Relaxed structures: FeAg

Biaxial strain was applied to FeAg in the (10-10) plane. Positive strain is tensile. Indices refer to the conventional cell of the ordered crystal (R-3m). On the cubic axes of the simpler crystal in which Fe and Ag aren't told apart, (10-10) is of the type {211}. The atoms and the rest of the lattice relaxed, so that the only stress is the imposed one.

FeAg (R-3m), -0.8% biaxial strain in the (10-10) plane, spin-polarized, relaxed in PBE (GPAW):
{"group": "C2/m", "cell": {"a": 4.794, "b": 2.726, "c": 4.87, "beta": 109.55}, "sites": [["Ag", "2d", 0, 0.5, 0.5], ["Fe", "2a", 0, 0, 0]]}

FeAg (R-3m), +0.8% biaxial strain in the (10-10) plane, spin-polarized, relaxed in PBE (GPAW):
{"group": "C2/m", "cell": {"a": 4.726, "b": 2.77, "c": 4.912, "beta": 108.3}, "sites": [["Ag", "2d", 0, 0.5, 0.5], ["Fe", "2a", 0, 0, 0]]}

FeAg (R-3m), +1.6% biaxial strain in the (10-10) plane, spin-polarized, relaxed in PBE (GPAW):
{"group": "C2/m", "cell": {"a": 4.691, "b": 2.792, "c": 4.93, "beta": 107.57}, "sites": [["Ag", "2d", 0, 0.5, 0.5], ["Fe", "2a", 0, 0, 0]]}

FeAg (R-3m), +1.6% biaxial strain in the (10-10) plane, other dimensions held, spin-polarized, relaxed in PBE (GPAW):
{"group": "C2/m", "cell": {"a": 4.76, "b": 2.792, "c": 4.961, "beta": 108.65}, "sites": [["Ag", "2d", 0, 0.5, 0.5], ["Fe", "2a", 0, 0, 0]]}
